Relaxed structures: Ru3PtAl4

In Ru3PtAl4, every Ru atom was replaced by Co or Rh. Each began in the structure of Ru3PtAl4, and the atoms and the lattice relaxed within its symmetry.

Ru3PtAl4 (Pmmm), relaxed in PBEsol:
{"group": "Pmmm", "cell": {"a": 3.029, "b": 4.195, "c": 8.405}, "sites": [["Al", "1f", 0.5, 0.5, 0], ["Al", "1h", 0.5, 0.5, 0.5], ["Al", "2s", 0.5, 0, 0.2417], ["Pt", "1c", 0, 0, 0.5], ["Ru", "1a", 0, 0, 0], ["Ru", "2r", 0, 0.5, 0.255]]}

Ru3PtAl4 (Pmmm), relaxed in HSE06:
{"group": "Pmmm", "cell": {"a": 3.03, "b": 4.181, "c": 8.403}, "sites": [["Al", "1f", 0.5, 0.5, 0], ["Al", "1h", 0.5, 0.5, 0.5], ["Al", "2s", 0.5, 0, 0.24], ["Pt", "1c", 0, 0, 0.5], ["Ru", "1a", 0, 0, 0], ["Ru", "2r", 0, 0.5, 0.256]]}

Co3PtAl4 (Pmmm), relaxed in PBEsol:
{"group": "Pmmm", "cell": {"a": 3.082, "b": 3.969, "c": 7.908}, "sites": [["Al", "1f", 0.5, 0.5, 0], ["Al", "1h", 0.5, 0.5, 0.5], ["Al", "2s", 0.5, 0, 0.2356], ["Co", "1a", 0, 0, 0], ["Co", "2r", 0, 0.5, 0.2487], ["Pt", "1c", 0, 0, 0.5]]}

Co3PtAl4 (Pmmm), relaxed in HSE06 (doubtful: a missing or small moment may come from starting with too little spin, or none):
{"group": "Pmmm", "cell": {"a": 3.058, "b": 3.968, "c": 7.912}, "sites": [["Al", "1f", 0.5, 0.5, 0], ["Al", "1h", 0.5, 0.5, 0.5], ["Al", "2s", 0.5, 0, 0.2356], ["Co", "1a", 0, 0, 0], ["Co", "2r", 0, 0.5, 0.2482], ["Pt", "1c", 0, 0, 0.5]]}

Rh3PtAl4 (Pmmm), relaxed in PBEsol:
{"group": "Pmmm", "cell": {"a": 3.207, "b": 4.094, "c": 8.192}, "sites": [["Al", "1f", 0.5, 0.5, 0], ["Al", "1h", 0.5, 0.5, 0.5], ["Al", "2s", 0.5, 0, 0.2438], ["Pt", "1c", 0, 0, 0.5], ["Rh", "1a", 0, 0, 0], ["Rh", "2r", 0, 0.5, 0.2527]]}

Rh3PtAl4 (Pmmm), relaxed in HSE06:
{"group": "Pmmm", "cell": {"a": 3.196, "b": 4.101, "c": 8.193}, "sites": [["Al", "1f", 0.5, 0.5, 0], ["Al", "1h", 0.5, 0.5, 0.5], ["Al", "2s", 0.5, 0, 0.2435], ["Pt", "1c", 0, 0, 0.5], ["Rh", "1a", 0, 0, 0], ["Rh", "2r", 0, 0.5, 0.2527]]}

Co3PtAl4 (Pmmm), held on the lattice of Ru3PtAl4, spin-polarized, relaxed in r2SCAN:
{"group": "Pmmm", "cell": {"a": 3.038, "b": 4.199, "c": 8.422}, "sites": [["Al", "1f", 0.5, 0.5, 0], ["Al", "1h", 0.5, 0.5, 0.5], ["Al", "2s", 0.5, 0, 0.2355], ["Co", "1a", 0, 0, 0], ["Co", "2r", 0, 0.5, 0.2511], ["Pt", "1c", 0, 0, 0.5]]}

Co3PtAl4 (Pmmm), held on the lattice of Ru3PtAl4, spin-polarized, relaxed in PBEsol:
{"group": "Pmmm", "cell": {"a": 3.029, "b": 4.195, "c": 8.405}, "sites": [["Al", "1f", 0.5, 0.5, 0], ["Al", "1h", 0.5, 0.5, 0.5], ["Al", "2s", 0.5, 0, 0.2356], ["Co", "1a", 0, 0, 0], ["Co", "2r", 0, 0.5, 0.2504], ["Pt", "1c", 0, 0, 0.5]]}

Co3PtAl4 (Pmmm), held on the lattice of Ru3PtAl4, spin-polarized, relaxed in HSE06 (doubtful):
{"group": "Pmmm", "cell": {"a": 3.029, "b": 4.181, "c": 8.402}, "sites": [["Al", "1f", 0.5, 0.5, 0], ["Al", "1h", 0.5, 0.5, 0.5], ["Al", "2s", 0.5, 0, 0.239], ["Co", "1a", 0, 0, 0], ["Co", "2r", 0, 0.5, 0.2517], ["Pt", "1c", 0, 0, 0.5]]}
